Relaxed structures: CdTe

Biaxial strain was applied to CdTe in the (111) plane. Positive strain is tensile. The atoms and the rest of the lattice relaxed, so that the only stress is the imposed one.

CdTe (F-43m), relaxed in r2SCAN+D3(BJ) (VASP):
{"group": "F-43m", "cell": {"a": 6.523}, "sites": [["Cd", "4a", 0, 0, 0], ["Te", "4d", 0.25, 0.25, 0.75]]}

CdTe (F-43m), +0.75% biaxial strain in the (111) plane, relaxed in PBEsol (GPAW):
{"group": "R3m", "cell": {"a": 4.609, "c": 11.137}, "sites": [["Cd", "3a", 0, 0, 0.0009], ["Te", "3a", 0, 0, 0.7491]]}

CdTe (F-43m), +0.75% biaxial strain in the (111) plane, relaxed in LDA (VASP):
{"group": "R3m", "cell": {"a": 4.576, "c": 11.053}, "sites": [["Cd", "3a", 0, 0, 0.999], ["Te", "3a", 0, 0, 0.251]]}

CdTe (F-43m), +0.75% biaxial strain in the (111) plane, relaxed in r2SCAN+D3(BJ) (VASP):
{"group": "R3m", "cell": {"a": 4.647, "c": 11.227}, "sites": [["Cd", "3a", 0, 0, 0.0009], ["Te", "3a", 0, 0, 0.7491]]}

CdTe (F-43m), +1.5% biaxial strain in the (111) plane, relaxed in PBEsol (GPAW):
{"group": "R3m", "cell": {"a": 4.643, "c": 11.07}, "sites": [["Cd", "3a", 0, 0, 0.9982], ["Te", "3a", 0, 0, 0.2518]]}

CdTe (F-43m), +1.5% biaxial strain in the (111) plane, relaxed in LDA (VASP):
{"group": "R3m", "cell": {"a": 4.61, "c": 10.984}, "sites": [["Cd", "3a", 0, 0, 0.0019], ["Te", "3a", 0, 0, 0.7481]]}

CdTe (F-43m), +1.5% biaxial strain in the (111) plane, relaxed in r2SCAN+D3(BJ) (VASP):
{"group": "R3m", "cell": {"a": 4.682, "c": 11.157}, "sites": [["Cd", "3a", 0, 0, 0.0019], ["Te", "3a", 0, 0, 0.7481]]}

CdTe (F-43m), +2.25% biaxial strain in the (111) plane, relaxed in PBEsol (GPAW):
{"group": "R3m", "cell": {"a": 4.678, "c": 11.004}, "sites": [["Cd", "3a", 0, 0, 0.0027], ["Te", "3a", 0, 0, 0.7473]]}

CdTe (F-43m), +2.25% biaxial strain in the (111) plane, relaxed in LDA (VASP):
{"group": "R3m", "cell": {"a": 4.644, "c": 10.916}, "sites": [["Cd", "3a", 0, 0, 0.0028], ["Te", "3a", 0, 0, 0.7472]]}

CdTe (F-43m), +2.25% biaxial strain in the (111) plane, relaxed in r2SCAN+D3(BJ) (VASP):
{"group": "R3m", "cell": {"a": 4.716, "c": 11.089}, "sites": [["Cd", "3a", 0, 0, 0.9972], ["Te", "3a", 0, 0, 0.2528]]}

CdTe (F-43m), +2.25% biaxial strain in the (111) plane, other dimensions held, relaxed in PBEsol (GPAW):
{"group": "R3m", "cell": {"a": 4.678, "c": 11.206}, "sites": [["Cd", "3a", 0, 0, 0.0013], ["Te", "3a", 0, 0, 0.7487]]}

CdTe (F-43m), +2.25% biaxial strain in the (111) plane, other dimensions held, relaxed in LDA (VASP):
{"group": "R3m", "cell": {"a": 4.644, "c": 11.125}, "sites": [["Cd", "3a", 0, 0, 0.0014], ["Te", "3a", 0, 0, 0.7486]]}

CdTe (F-43m), +2.25% biaxial strain in the (111) plane, other dimensions held, relaxed in r2SCAN+D3(BJ) (VASP):
{"group": "R3m", "cell": {"a": 4.716, "c": 11.299}, "sites": [["Cd", "3a", 0, 0, 0.9986], ["Te", "3a", 0, 0, 0.2514]]}
